Tetragonal Cr5B2Si from first principles

The starting structure is Materials Project mp-2647006.

VASP relaxed the atoms and the lattice in PBE, with PBE PAW potentials (B, Si, Cr_pv), a 520 eV cutoff, Gaussian smearing of 0.1 eV and 7×7×7 k-points along the computed cell's own vectors. The spins are collinear and spin–orbit coupling is left out, so no moment has an orbital part. An atom's moment is the part within a sphere round it, so the atoms' moments needn't add up to the cell's.

Computing times, on virtual CPUs of a shared server
Method | k-points | Work | Runs | Total CPU time
PBE (VASP) | 7×7×7 | 1 cell of 16 atoms, relaxed | 4 | 4.7 h
A total includes any relaxation, mostly from another method's geometry, and further runs for band edges, spin states, other properties or references, whose cells and meshes can differ.

The PBE formation energy is against the pure elements, each relaxed by the same method, and has no fitted corrections. In a test on known compounds, such values lay typically 0.05 eV per atom from measured enthalpies, and over 0.18 in one case of ten. It doesn't show whether the crystal is stable against other compounds.

The crystal is tetragonal, I4/mcm (No. 140), with a = 5.589 Å, c = 10.359 Å. These and the sites are of the conventional cell, and the computed one has 16 atoms.

Element | Site | Position | Spin moment in PBE (μB)
B | 8h | 0.1193, 0.3807, 0 | 0.00
Si | 4a | 0, 0, 1/4 | 0.00
Cr | 16l | 0.3331, 0.1669, 0.1369 | 0.00
Cr | 4c | 0, 0, 0 | 0.00

Property | Method and value
Net spin moment of the 16-atom cell | PBE gives 0.00 μB
Formation energy | PBE gives −0.387 eV/atom
Volume | PBE gives 10.11 Å³ per atom

In PBE the state given has no atom with a moment of 0.1 μB or more, and no gap or one of under 0.1 eV. Its spins started with sizes of 3 μB on Cr. The crystal was first relaxed from a start with parallel spins, and two other patterns of signs were then tried at that geometry. Both ended with much the same moments as the first. An order that wasn't tried may lie lower. The relaxation kept the symmetry of the atoms and their starting spins. Any distortions of under 0.02 Å were then averaged out.